Ba3CdF8 (Pm)

The starting structure is that of BaF2 (Pnma), with 1/4 of the Ba replaced by Cd in one ordered arrangement.

GPAW relaxed the cell in PBEsol, with GPAW's PBE PAW data sets, plane waves to 600 eV, Gaussian smearing of 0.02 eV. That geometry also served for the hybrid HSE06@PBE (GPAW). A copy was also relaxed with the machine-learned potential SevenNet-l3i5.

Computing times, on virtual CPUs of a shared server
Method | k-points | One run
PBEsol (GPAW) | 4×6×3 | 3.4 min on 2 CPUs
HSE06@PBE (GPAW) | 2×3×2 | 2 min on 2 CPUs
SevenNet-l3i5 | n/a | under 1 s on 1 CPU
One run is the wall time to compute the 12-atom cell from scratch, at fixed geometry with those k-points, plus any analysis of its bands, orbitals and charges, which differs between methods.

The crystal is monoclinic (Pm). Its primitive cell in extended XYZ format, in Å:
12
Lattice="6.6141 0 -0.001 0 3.9784 0 -0.4677 0 7.5115" pbc="T T T"
F 6.209 0 2.619
F 2.521 0 4.33
F -0.05 1.989 4.977
F 4.254 1.989 3.414
F 2.738 1.989 6.442
F 0.756 1.989 0.582
F 5.023 0 6.572
F 3.047 0 1.386
Cd 4.803 0 4.383
Ba 4.844 1.989 0.804
Ba 1.128 0 6.574
Ba 1.606 1.989 2.979

Cd has 7 F at 2.20 to 2.72 Å.

Property | Method and value
Band gap (eV) | PBEsol gives 4.69, HSE06@PBE gives 6.93
Formation energy (eV/atom) | PBEsol gives −3.387, SevenNet-l3i5 gives −3.455
Volume per atom (Å³) | PBEsol gives 16.47, SevenNet-l3i5 gives 17.64
Harmonic-mean electron mass (m_e) | PBEsol gives 0.649

In PBEsol the gap is indirect; the valence edge is mainly F p; the conduction edge is mainly Cd s and F p.

At 0 K, SevenNet-l3i5 finds it unstable, with imaginary vibration at the zone centre (down to 45i cm⁻¹).